Relaxed structures: Pb6SSe3Te2

One point defect at a time was put into Pb6SSe3Te2: Te-on-Se antisite (site 1 of 3); S-on-Se antisite (site 3 of 3); Se-on-Te antisite (site 1 of 2). The perfect cell has 24 atoms. Its lattice was held, and the atoms relaxed.

Pb6SSe3Te2 (P4mm), relaxed in HSE06:
{"group": "P4mm", "cell": {"a": 4.433, "c": 18.987}, "sites": [["Pb", "1a", 0, 0, 0.1698], ["Pb", "1a", 0, 0, 0.4921], ["Pb", "1a", 0, 0, 0.8263], ["Pb", "1b", 0.5, 0.5, 0.3254], ["Pb", "1b", 0.5, 0.5, 0.6724], ["Pb", "1b", 0.5, 0.5, 0.9841], ["S", "1b", 0.5, 0.5, 0.8353], ["Se", "1a", 0, 0, 0.3364], ["Se", "1a", 0, 0, 0.6734], ["Se", "1b", 0.5, 0.5, 0.1722], ["Te", "1a", 0, 0, 0.0047], ["Te", "1b", 0.5, 0.5, 0.5077]]}

Pb6SSe3Te2 (P4mm), relaxed in PBEsol:
{"group": "P4mm", "cell": {"a": 4.386, "c": 18.568}, "sites": [["Pb", "1a", 0, 0, 0.1715], ["Pb", "1a", 0, 0, 0.4979], ["Pb", "1a", 0, 0, 0.8279], ["Pb", "1b", 0.5, 0.5, 0.3265], ["Pb", "1b", 0.5, 0.5, 0.674], ["Pb", "1b", 0.5, 0.5, 0.9899], ["S", "1b", 0.5, 0.5, 0.8343], ["Se", "1a", 0, 0, 0.3357], ["Se", "1a", 0, 0, 0.6689], ["Se", "1b", 0.5, 0.5, 0.1667], ["Te", "1a", 0, 0, 0.0024], ["Te", "1b", 0.5, 0.5, 0.5042]]}

Pb6SSe3Te2 (P4mm), relaxed in r2SCAN:
{"group": "P4mm", "cell": {"a": 4.439, "c": 19.017}, "sites": [["Pb", "1a", 0, 0, 0.3252], ["Pb", "1a", 0, 0, 0.6727], ["Pb", "1a", 0, 0, 0.9835], ["Pb", "1b", 0.5, 0.5, 0.17], ["Pb", "1b", 0.5, 0.5, 0.4913], ["Pb", "1b", 0.5, 0.5, 0.826], ["S", "1a", 0, 0, 0.835], ["Se", "1a", 0, 0, 0.1725], ["Se", "1b", 0.5, 0.5, 0.3362], ["Se", "1b", 0.5, 0.5, 0.6738], ["Te", "1a", 0, 0, 0.5084], ["Te", "1b", 0.5, 0.5, 0.0054]]}

Pb6SSe3Te2 (P4mm), relaxed in r2SCAN+rVV10:
{"group": "P4mm", "cell": {"a": 4.416, "c": 18.714}, "sites": [["Pb", "1a", 0, 0, 0.3262], ["Pb", "1a", 0, 0, 0.6733], ["Pb", "1a", 0, 0, 0.9883], ["Pb", "1b", 0.5, 0.5, 0.171], ["Pb", "1b", 0.5, 0.5, 0.4962], ["Pb", "1b", 0.5, 0.5, 0.8275], ["S", "1a", 0, 0, 0.8349], ["Se", "1a", 0, 0, 0.1685], ["Se", "1b", 0.5, 0.5, 0.336], ["Se", "1b", 0.5, 0.5, 0.6701], ["Te", "1a", 0, 0, 0.5052], ["Te", "1b", 0.5, 0.5, 0.0029]]}

A neutral Te-on-Se antisite (site 1 of 3) in Pb6SSe3Te2 (P4mm), 24-atom cell, relaxed in HSE06:
24
Lattice="-4.4332 4.4332 0 -4.4332 -4.4332 0 4.4332 0 18.9873" pbc="T T T"
Te -2.217 -2.217 0.066
Te -2.217 2.217 0.066
Pb -2.217 -2.217 3.219
Te 0 0 3.178
Pb -2.217 2.217 3.219
Se -4.433 0 3.259
Pb -4.433 0 6.171
Pb 0 0 6.315
Se -2.217 -2.217 6.401
Se -2.217 2.217 6.401
Pb -2.217 -2.217 9.371
Pb -2.217 2.217 9.371
Te -4.433 0 9.621
Te 0 0 9.658
Se -2.217 -2.217 12.774
Pb -4.433 0 12.765
Pb 0 0 12.804
Se -2.217 2.217 12.774
Pb -2.217 -2.217 15.689
Pb -2.217 2.217 15.689
S -4.433 0 15.817
S 0 0 15.856
Pb -4.433 0 18.66
Pb 0 0 18.706

A neutral Te-on-Se antisite (site 1 of 3) in Pb6SSe3Te2 (P4mm), 24-atom cell, relaxed in PBEsol:
24
Lattice="-4.3858 4.3858 0 -4.3858 -4.3858 0 4.3858 0 18.568" pbc="T T T"
Te -2.193 -2.193 0.019
Te -2.193 2.193 0.019
Te 0 0 3.013
Se -4.386 0 3.076
Pb -2.193 -2.193 3.207
Pb -2.193 2.193 3.207
Pb -4.386 0 6.061
Se -2.193 -2.193 6.241
Pb 0 0 6.186
Se -2.193 2.193 6.241
Pb -2.193 -2.193 9.285
Te -4.386 0 9.311
Pb -2.193 2.193 9.285
Te 0 0 9.4
Se -2.193 -2.193 12.404
Se -2.193 2.193 12.404
Pb -4.386 0 12.483
Pb 0 0 12.569
Pb -2.193 -2.193 15.381
S -4.386 0 15.411
Pb -2.193 2.193 15.381
S 0 0 15.504
Pb -4.386 0 18.28
Pb 0 0 18.449

A neutral Te-on-Se antisite (site 1 of 3) in Pb6SSe3Te2 (P4mm), 24-atom cell, relaxed in r2SCAN:
24
Lattice="-4.4388 4.4388 0 -4.4388 -4.4388 0 4.4388 0 19.0168" pbc="T T T"
Te -2.219 -2.219 0.073
Te -2.219 2.219 0.073
Pb -2.219 -2.219 3.223
Te 0 0 3.203
Pb -2.219 2.219 3.223
Se -4.439 0 3.266
Pb -4.439 0 6.176
Pb 0 0 6.329
Se -2.219 -2.219 6.407
Se -2.219 2.219 6.407
Pb -2.219 -2.219 9.371
Pb -2.219 2.219 9.371
Te -4.439 0 9.643
Te 0 0 9.685
Se -2.219 -2.219 12.802
Pb -4.439 0 12.786
Pb 0 0 12.829
Se -2.219 2.219 12.802
Pb -2.219 -2.219 15.71
Pb -2.219 2.219 15.71
S -4.439 0 15.837
S 0 0 15.876
Pb -4.439 0 18.676
Pb 0 0 18.719

A neutral S-on-Se antisite (site 3 of 3) in Pb6SSe3Te2 (P4mm), 24-atom cell, relaxed in HSE06:
24
Lattice="-4.4332 4.4332 0 -4.4332 -4.4332 0 4.4332 0 18.9873" pbc="T T T"
Te -2.217 -2.217 0.097
Te -2.217 2.217 0.088
Pb -2.217 -2.217 3.225
Pb -2.217 2.217 3.205
Se -4.433 0 3.279
Se 0 0 3.279
Pb -4.433 0 6.179
Pb 0 0 6.179
Se -2.217 -2.217 6.409
Se -2.217 2.217 6.391
Pb -2.217 2.217 9.331
Pb -2.217 -2.217 9.354
Te -4.433 0 9.656
Te 0 0 9.656
Pb -4.433 0 12.779
Pb 0 0 12.779
Se -2.217 2.217 12.793
S -2.217 -2.217 12.86
Pb -2.217 -2.217 15.6
Pb -2.217 2.217 15.692
S -4.433 0 15.841
S 0 0 15.841
Pb -4.433 0 18.666
Pb 0 0 18.666

A neutral S-on-Se antisite (site 3 of 3) in Pb6SSe3Te2 (P4mm), 24-atom cell, relaxed in PBEsol:
24
Lattice="-4.3858 4.3858 0 -4.3858 -4.3858 0 4.3858 0 18.568" pbc="T T T"
Te -2.193 -2.193 0.057
Se -4.386 0 3.085
Se 0 0 3.085
Pb -2.193 -2.193 3.228
Pb -2.193 2.193 3.151
Pb -4.386 0 6.065
Pb 0 0 6.065
Se -2.193 2.193 6.21
Se -2.193 -2.193 6.285
Pb -2.193 2.193 9.213
Pb -2.193 -2.193 9.397
Te -4.386 0 9.352
Te 0 0 9.352
S -2.193 -2.193 12.446
Se -2.193 2.193 12.413
Pb -4.386 0 12.511
Pb 0 0 12.511
Pb -2.193 -2.193 15.303
Pb -2.193 2.193 15.384
S -4.386 0 15.474
S 0 0 15.474
Pb -4.386 0 18.382
Pb 0 0 18.382
Te -2.193 -2.193 18.562

A neutral S-on-Se antisite (site 3 of 3) in Pb6SSe3Te2 (P4mm), 24-atom cell, relaxed in r2SCAN:
24
Lattice="-4.4388 4.4388 0 -4.4388 -4.4388 0 4.4388 0 19.0168" pbc="T T T"
Te -2.219 -2.219 0.109
Te -2.219 2.219 0.098
Pb -2.219 -2.219 3.236
Pb -2.219 2.219 3.216
Se -4.439 0 3.291
Se 0 0 3.291
Pb -4.439 0 6.184
Pb 0 0 6.184
Se -2.219 -2.219 6.415
Se -2.219 2.219 6.393
Pb -2.219 2.219 9.331
Pb -2.219 -2.219 9.361
Te -4.439 0 9.683
Te 0 0 9.683
Pb -4.439 0 12.801
Pb 0 0 12.801
Se -2.219 2.219 12.82
S -2.219 -2.219 12.877
Pb -2.219 -2.219 15.62
Pb -2.219 2.219 15.712
S -4.439 0 15.861
S 0 0 15.861
Pb -4.439 0 18.685
Pb 0 0 18.685

A neutral Se-on-Te antisite (site 1 of 2) in Pb6SSe3Te2 (P4mm), 24-atom cell, relaxed in HSE06:
24
Lattice="-4.4332 4.4332 0 -4.4332 -4.4332 0 4.4332 0 18.9873" pbc="T T T"
Te -2.217 -2.217 0.093
Te -2.217 2.217 0.093
Pb -2.217 -2.217 3.248
Pb -2.217 2.217 3.248
Se -4.433 0 3.298
Se 0 0 3.346
Pb -4.433 0 6.194
Pb 0 0 6.255
Se -2.217 -2.217 6.432
Se -2.217 2.217 6.432
Pb -2.217 -2.217 9.396
Pb -2.217 2.217 9.396
Se 0 0 9.626
Te -4.433 0 9.65
Pb 0 0 12.555
Se -2.217 -2.217 12.752
Pb -4.433 0 12.772
Se -2.217 2.217 12.752
Pb -2.217 -2.217 15.669
Pb -2.217 2.217 15.669
S 0 0 15.819
S -4.433 0 15.853
Pb 0 0 18.625
Pb -4.433 0 18.675

A neutral Se-on-Te antisite (site 1 of 2) in Pb6SSe3Te2 (P4mm), 24-atom cell, relaxed in PBEsol:
24
Lattice="-4.3858 4.3858 0 -4.3858 -4.3858 0 4.3858 0 18.568" pbc="T T T"
Te -2.193 -2.193 0.061
Te -2.193 2.193 0.061
Se -4.386 0 3.116
Pb -2.193 -2.193 3.204
Se 0 0 3.179
Pb -2.193 2.193 3.204
Pb -4.386 0 6.052
Pb 0 0 6.149
Se -2.193 -2.193 6.265
Se -2.193 2.193 6.265
Pb -2.193 -2.193 9.256
Pb -2.193 2.193 9.256
Te -4.386 0 9.389
Se 0 0 9.355
Pb 0 0 12.326
Se -2.193 -2.193 12.415
Se -2.193 2.193 12.415
Pb -4.386 0 12.522
Pb -2.193 -2.193 15.361
S 0 0 15.432
Pb -2.193 2.193 15.361
S -4.386 0 15.512
Pb 0 0 18.279
Pb -4.386 0 18.383

A neutral Se-on-Te antisite (site 1 of 2) in Pb6SSe3Te2 (P4mm), 24-atom cell, relaxed in r2SCAN:
24
Lattice="-4.4388 4.4388 0 -4.4388 -4.4388 0 4.4388 0 19.0168" pbc="T T T"
Te -2.219 -2.219 0.109
Te -2.219 2.219 0.109
Pb -2.219 -2.219 3.256
Se -4.439 0 3.308
Pb -2.219 2.219 3.256
Se 0 0 3.352
Pb -4.439 0 6.201
Pb 0 0 6.263
Se -2.219 -2.219 6.443
Se -2.219 2.219 6.443
Pb -2.219 -2.219 9.399
Pb -2.219 2.219 9.399
Se 0 0 9.635
Te -4.439 0 9.683
Pb 0 0 12.572
Se -2.219 -2.219 12.78
Pb -4.439 0 12.801
Se -2.219 2.219 12.78
Pb -2.219 -2.219 15.687
Pb -2.219 2.219 15.687
S 0 0 15.826
S -4.439 0 15.876
Pb 0 0 18.637
Pb -4.439 0 18.701

A neutral Se-on-Te antisite (site 1 of 2) in Pb6SSe3Te2 (P4mm), 24-atom cell, relaxed in r2SCAN+rVV10:
24
Lattice="-4.416 4.416 0 -4.416 -4.416 0 4.416 0 18.7144" pbc="T T T"
Te -2.208 -2.208 0.063
Te -2.208 2.208 0.063
Pb -2.208 -2.208 3.22
Se -4.416 0 3.17
Se 0 0 3.231
Pb -2.208 2.208 3.22
Pb -4.416 0 6.1
Pb 0 0 6.19
Se -2.208 -2.208 6.318
Se -2.208 2.208 6.318
Pb -2.208 -2.208 9.311
Pb -2.208 2.208 9.311
Se 0 0 9.445
Te -4.416 0 9.474
Pb 0 0 12.412
Se -2.208 -2.208 12.525
Se -2.208 2.208 12.525
Pb -4.416 0 12.611
Pb -2.208 -2.208 15.472
Pb -2.208 2.208 15.472
S -4.416 0 15.636
S 0 0 15.568
Pb 0 0 18.416
Pb -4.416 0 18.5
